Relaxed structures: Sr2SnO4

The amount of Sc in Sr2SnO4 was varied, by putting it in place of one Sn atom in cells of 42 and 28 atoms. In each cell the atoms and the lattice relaxed.

Sc substituting for Sn in Sr2SnO4 (Cmce), 16.7% Sc, spin-polarized, relaxed in r2SCAN:
{"group": "P-1", "cell": {"a": 8.148, "b": 9.004, "c": 9.025, "alpha": 88.24, "beta": 76.26, "gamma": 76.39}, "sites": [["O", "2i", 0.0162, 0.6815, 0.3471], ["O", "2i", 0.0829, 0.8506, 0.8179], ["O", "2i", 0.0832, 0.3455, 0.3197], ["O", "2i", 0.1515, 0.3159, 0.9899], ["O", "2i", 0.1826, 0.018, 0.3449], ["O", "2i", 0.2495, 0.9846, 0.0162], ["O", "2i", 0.2514, 0.4861, 0.5147], ["O", "2i", 0.3165, 0.6559, 0.9804], ["O", "2i", 0.3478, 0.0138, 0.6878], ["O", "2i", 0.4164, 0.6853, 0.6491], ["O", "2i", 0.4174, 0.1825, 0.1497], ["O", "2i", 0.4855, 0.6465, 0.3201], ["Sc", "1g", 0, 0.5, 0.5], ["Sn", "1h", 0.5, 0.5, 0.5], ["Sn", "2i", 0.1668, 0.1671, 0.1674], ["Sn", "2i", 0.3336, 0.8337, 0.8326], ["Sr", "2i", 0.0052, 0.15, 0.8616], ["Sr", "2i", 0.1607, 0.8069, 0.516], ["Sr", "2i", 0.1699, 0.5245, 0.8158], ["Sr", "2i", 0.3265, 0.1841, 0.4772], ["Sr", "2i", 0.3339, 0.4847, 0.1917], ["Sr", "2i", 0.4967, 0.1426, 0.8494]]}

Sc substituting for Sn in Sr2SnO4 (Cmce), 16.7% Sc, spin-polarized, relaxed in PBEsol:
{"group": "P-1", "cell": {"a": 8.157, "b": 8.973, "c": 8.987, "alpha": 87.46, "beta": 75.94, "gamma": 76.09}, "sites": [["O", "2i", 0.019, 0.6831, 0.3481], ["O", "2i", 0.082, 0.3476, 0.3185], ["O", "2i", 0.0825, 0.8559, 0.8133], ["O", "2i", 0.1479, 0.315, 0.9871], ["O", "2i", 0.1868, 0.0194, 0.349], ["O", "2i", 0.2511, 0.4841, 0.5159], ["O", "2i", 0.2511, 0.9806, 0.0201], ["O", "2i", 0.3118, 0.6526, 0.9777], ["O", "2i", 0.3504, 0.0196, 0.6909], ["O", "2i", 0.4154, 0.6919, 0.6421], ["O", "2i", 0.417, 0.1886, 0.1465], ["O", "2i", 0.4865, 0.6415, 0.3134], ["Sc", "1g", 0, 0.5, 0.5], ["Sn", "1h", 0.5, 0.5, 0.5], ["Sn", "2i", 0.167, 0.1669, 0.1678], ["Sn", "2i", 0.3337, 0.8339, 0.8316], ["Sr", "2i", 0.0054, 0.1517, 0.8625], ["Sr", "2i", 0.1578, 0.8054, 0.5145], ["Sr", "2i", 0.1703, 0.5248, 0.8157], ["Sr", "2i", 0.324, 0.1842, 0.4776], ["Sr", "2i", 0.3322, 0.4863, 0.1924], ["Sr", "2i", 0.4958, 0.1427, 0.849]]}

Sc substituting for Sn in Sr2SnO4 (Cmce), 16.7% Sc, spin-polarized, relaxed in r2SCAN+D3(BJ)-ATM:
{"group": "P-1", "cell": {"a": 8.125, "b": 8.982, "c": 9.003, "alpha": 88.28, "beta": 76.26, "gamma": 76.4}, "sites": [["O", "2i", 0.0162, 0.6811, 0.3466], ["O", "2i", 0.0829, 0.8507, 0.8181], ["O", "2i", 0.0831, 0.3452, 0.3199], ["O", "2i", 0.1517, 0.3164, 0.9898], ["O", "2i", 0.1825, 0.0175, 0.3448], ["O", "2i", 0.2498, 0.9847, 0.016], ["O", "2i", 0.2515, 0.4861, 0.5144], ["O", "2i", 0.3165, 0.6559, 0.9807], ["O", "2i", 0.3478, 0.0139, 0.6873], ["O", "2i", 0.4163, 0.6852, 0.6491], ["O", "2i", 0.4173, 0.1825, 0.1499], ["O", "2i", 0.4858, 0.6467, 0.32], ["Sc", "1g", 0, 0.5, 0.5], ["Sn", "1h", 0.5, 0.5, 0.5], ["Sn", "2i", 0.1669, 0.167, 0.1673], ["Sn", "2i", 0.3337, 0.8337, 0.8326], ["Sr", "2i", 0.005, 0.1501, 0.8613], ["Sr", "2i", 0.1607, 0.807, 0.5159], ["Sr", "2i", 0.1697, 0.5243, 0.8157], ["Sr", "2i", 0.3266, 0.1841, 0.4773], ["Sr", "2i", 0.3337, 0.4847, 0.1914], ["Sr", "2i", 0.4968, 0.1429, 0.8494]]}

Sc substituting for Sn in Sr2SnO4 (Cmce), 16.7% Sc, spin-polarized, relaxed in HISS:
{"group": "P-1", "cell": {"a": 8.092, "b": 8.948, "c": 8.97, "alpha": 88.34, "beta": 76.3, "gamma": 76.44}, "sites": [["O", "2i", 0.0159, 0.6822, 0.3486], ["O", "2i", 0.0827, 0.8497, 0.8204], ["O", "2i", 0.0832, 0.3471, 0.3182], ["O", "2i", 0.1527, 0.3139, 0.9885], ["O", "2i", 0.1814, 0.0188, 0.3437], ["O", "2i", 0.2487, 0.9859, 0.0152], ["O", "2i", 0.2515, 0.4848, 0.5151], ["O", "2i", 0.3168, 0.6572, 0.982], ["O", "2i", 0.3474, 0.0104, 0.6859], ["O", "2i", 0.4159, 0.682, 0.6533], ["O", "2i", 0.4177, 0.1811, 0.1505], ["O", "2i", 0.4827, 0.6488, 0.3236], ["Sc", "1g", 0, 0.5, 0.5], ["Sn", "1h", 0.5, 0.5, 0.5], ["Sn", "2i", 0.1668, 0.1679, 0.1673], ["Sn", "2i", 0.3334, 0.8336, 0.8341], ["Sr", "2i", 0.0056, 0.1485, 0.8632], ["Sr", "2i", 0.1641, 0.8094, 0.5185], ["Sr", "2i", 0.1711, 0.5249, 0.8168], ["Sr", "2i", 0.3302, 0.1829, 0.4746], ["Sr", "2i", 0.3382, 0.4836, 0.1916], ["Sr", "2i", 0.4966, 0.1426, 0.8484]]}

Sc substituting for Sn in Sr2SnO4 (Cmce), 16.7% Sc, spin-polarized, relaxed in HSE06:
{"group": "P-1", "cell": {"a": 8.15, "b": 8.987, "c": 9.01, "alpha": 87.92, "beta": 76.16, "gamma": 76.34}, "sites": [["O", "2i", 0.0176, 0.6831, 0.3489], ["O", "2i", 0.0828, 0.8523, 0.8173], ["O", "2i", 0.0828, 0.3481, 0.318], ["O", "2i", 0.1502, 0.314, 0.988], ["O", "2i", 0.1837, 0.0197, 0.346], ["O", "2i", 0.2489, 0.9838, 0.0173], ["O", "2i", 0.2509, 0.4835, 0.5166], ["O", "2i", 0.3149, 0.6551, 0.9801], ["O", "2i", 0.3497, 0.0135, 0.6878], ["O", "2i", 0.4159, 0.6852, 0.6497], ["O", "2i", 0.4175, 0.184, 0.1483], ["O", "2i", 0.4819, 0.6465, 0.3205], ["Sc", "1g", 0, 0.5, 0.5], ["Sn", "1h", 0.5, 0.5, 0.5], ["Sn", "2i", 0.1668, 0.1677, 0.1676], ["Sn", "2i", 0.3335, 0.8337, 0.8335], ["Sr", "2i", 0.006, 0.1497, 0.8636], ["Sr", "2i", 0.1626, 0.8081, 0.5171], ["Sr", "2i", 0.1709, 0.5252, 0.8172], ["Sr", "2i", 0.3289, 0.1825, 0.4752], ["Sr", "2i", 0.3372, 0.4844, 0.1917], ["Sr", "2i", 0.4966, 0.1424, 0.8482]]}

Sc substituting for Sn in Sr2SnO4 (Cmce), 25% Sc, spin-polarized, relaxed in r2SCAN:
28
Lattice="2.8604 -6.2791 0.0119 5.7171 -0.0131 5.804 -5.7183 -0.0102 5.8052" pbc="T T T"
Sn 0 0 0
O 1.424 -6.069 1.462
O 2.857 -2.104 2.648
Sr 0.02 -1.855 2.841
Sn -2.859 -0.005 2.903
Sc 2.859 -0.007 2.902
Sr 2.877 -4.487 2.997
O 0.005 -4.243 3.2
O -1.425 -0.225 4.344
O 1.425 -0.173 4.367
O 4.296 -0.176 4.363
O -2.849 -4.235 5.551
O 2.846 -4.238 5.557
Sr 5.719 -4.466 5.723
Sr 0.001 -4.462 5.757
Sn -0.001 -0.012 5.805
Sr -2.86 -1.836 5.898
Sr 2.859 -1.84 5.864
O 0.014 -2.064 6.064
O 5.708 -2.067 6.07
O -1.437 -6.126 7.258
O 1.435 -6.13 7.254
O 4.285 -6.077 7.277
O 2.854 -2.059 8.421
Sr -0.017 -1.816 8.624
Sr 2.839 -4.447 8.78
O 0.002 -4.199 8.973
O 1.435 -0.233 10.16

Sc substituting for Sn in Sr2SnO4 (Cmce), 25% Sc, spin-polarized, relaxed in PBEsol:
28
Lattice="2.8542 -6.2114 0.0077 5.7033 -0.0097 5.8241 -5.7045 -0.0055 5.8253" pbc="T T T"
Sn 0 0 0
O 1.42 -5.93 1.461
O 2.851 -2.083 2.619
Sr 0.031 -1.837 2.839
Sn -2.852 -0.003 2.913
Sc 2.852 -0.005 2.912
Sr 2.881 -4.431 3.012
O 0.002 -4.187 3.278
O -1.419 -0.289 4.356
O 1.427 -0.192 4.381
O 4.282 -0.193 4.375
O -2.817 -4.173 5.512
O 2.82 -4.178 5.52
Sr 5.7 -4.413 5.711
Sr 0.002 -4.41 5.773
Sn -0.001 -0.008 5.825
Sr -2.847 -1.814 5.946
Sr 2.851 -1.816 5.885
O 5.67 -2.053 6.145
O 0.033 -2.049 6.137
O -1.429 -6.034 7.283
O 1.426 -6.034 7.276
O 4.272 -5.938 7.301
O 2.85 -2.04 8.379
Sr -0.028 -1.795 8.645
Sr 2.822 -4.39 8.818
O 0.002 -4.144 9.039
O 1.433 -0.296 10.197

Sc substituting for Sn in Sr2SnO4 (Cmce), 25% Sc, spin-polarized, relaxed in r2SCAN+D3(BJ)-ATM:
28
Lattice="2.8526 -6.2675 0.0113 5.7013 -0.0126 5.7882 -5.702 -0.0092 5.7889" pbc="T T T"
Sn 0 0 0
O 1.42 -6.058 1.456
O 2.85 -2.101 2.647
Sr 0.022 -1.853 2.834
Sn -2.851 -0.005 2.894
Sc 2.851 -0.006 2.894
Sr 2.87 -4.477 2.986
O 0.006 -4.233 3.189
O -1.421 -0.224 4.331
O 1.422 -0.169 4.356
O 4.285 -0.171 4.351
O -2.838 -4.224 5.539
O 2.837 -4.228 5.544
Sr 0.001 -4.452 5.745
Sr 5.703 -4.457 5.706
Sr 2.851 -1.838 5.844
Sn 0 -0.011 5.789
Sr -2.851 -1.833 5.882
O 0.015 -2.061 6.044
O 5.69 -2.065 6.049
O -1.433 -6.119 7.238
O 1.43 -6.12 7.233
O 4.273 -6.065 7.257
O 2.846 -2.056 8.399
Sr -0.018 -1.813 8.602
Sr 2.83 -4.437 8.754
O 0.002 -4.188 8.941
O 1.432 -0.231 10.132

Sc substituting for Sn in Sr2SnO4 (Cmce), 25% Sc, spin-polarized, relaxed in HISS:
28
Lattice="2.8437 -6.2457 0.0144 5.6815 -0.0163 5.765 -5.6856 -0.0128 5.769" pbc="T T T"
Sn 0 0 0
O 1.411 -6.079 1.454
O 2.847 -2.094 2.616
Sr 0.003 -1.839 2.809
Sn -2.843 -0.006 2.884
Sc 2.841 -0.008 2.882
Sr 2.838 -4.494 2.99
O 0.024 -4.225 3.148
O -1.413 -0.205 4.308
O 1.417 -0.2 4.337
O 4.275 -0.194 4.324
O -2.857 -4.223 5.528
O 2.855 -4.228 5.509
Sr -0.005 -4.434 5.709
Sr 5.683 -4.445 5.727
Sr -2.843 -1.83 5.821
Sr 2.844 -1.84 5.839
Sn -0.002 -0.015 5.767
O 5.697 -2.052 6.02
O -0.016 -2.047 6.04
O -1.435 -6.081 7.224
O 1.422 -6.074 7.211
O 4.253 -6.069 7.24
O 2.815 -2.05 8.4
Sr 0.002 -1.781 8.559
Sr 2.837 -4.436 8.739
O -0.008 -4.18 8.933
O 1.429 -0.196 10.095

Sc substituting for Sn in Sr2SnO4 (Cmce), 25% Sc, spin-polarized, relaxed in HSE06:
28
Lattice="2.8617 -6.2529 0.0168 5.7141 -0.02 5.8088 -5.7163 -0.0126 5.811" pbc="T T T"
Sn 0 0 0
O 1.413 -6.047 1.457
O 2.853 -2.101 2.618
Sr 0.015 -1.848 2.827
Sn -2.858 -0.006 2.906
Sc 2.857 -0.01 2.904
Sr 2.856 -4.492 3.02
O 0.025 -4.227 3.212
O -1.411 -0.237 4.331
O 4.303 -0.213 4.349
O 1.437 -0.212 4.376
O -2.858 -4.222 5.541
O 2.872 -4.23 5.531
Sr 5.713 -4.453 5.753
Sr -0.007 -4.439 5.751
Sn -0.001 -0.016 5.81
Sr -2.854 -1.832 5.884
Sr 2.867 -1.846 5.885
O -0.012 -2.055 6.106
O 5.718 -2.064 6.095
O -1.443 -6.072 7.288
O 1.422 -6.074 7.261
O 4.27 -6.049 7.305
O 2.835 -2.059 8.424
Sr 0.003 -1.793 8.617
Sr 2.845 -4.438 8.81
O 0.007 -4.185 9.019
O 1.447 -0.238 10.18
